Crystal record: NiPtAgAl (F-43m)

This crystal was derived from RuPtAgAl (I-4m2; itself made from Co2NiAl by substitution) by replacing Ru by Ni.

How was it computed?
PBEsol: plane-wave DFT, gave the structure
PET-OMat-S: machine-learned potential, relaxed for itself

Computing times, on virtual CPUs of a shared Intel Xeon (Granite Rapids) server
Method | k-points | One run
PBEsol | 12×12×12 | 40 s on 1 CPU
r2SCAN | 12×12×12 | 2 min on 1 CPU
PET-OMat-S | n/a | under 1 s on 1 CPU
One run is the wall time to compute the 4-atom cell from scratch, at fixed geometry with those k-points, plus any analysis of its bands, orbitals and charges, which differs between methods.

A machine-learned potential finds that this structure, once disturbed, distorts and gains at least 37 meV per atom. The density of states is a broadened average over interpolated bands, and can be 20% or more from the value at the Fermi level itself. The properties listed below are for a state with no moment on Ni. The Fermi velocity is from interpolated bands, which at times puts it 10 to 20% too low.

Where are the atoms?
The crystal is cubic, F-43m (No. 216), with a = 6.072 Å. Its sites are Al 4a (0, 0, 0); Ni 4c (1/4, 1/4, 1/4); Ag 4b (0, 0, 1/2); Pt 4d (1/4, 1/4, 3/4).

What does the calculation predict?
Property | PBEsol | PET-OMat-S
Formation energy (eV/atom) | −0.335 | −0.335
Volume per atom (Å³) | 13.99 | 14.53
Density of states at E_F (states/eV per atom) | 0.51 | n/a
Highest phonon at Γ (cm⁻¹) | 246 | 232
Mean Fermi velocity (10⁵ m/s) | 5.9 | n/a

It has no band gap in PBEsol.

What is known of its stability?
At 0 K, PBEsol finds it unstable against strain.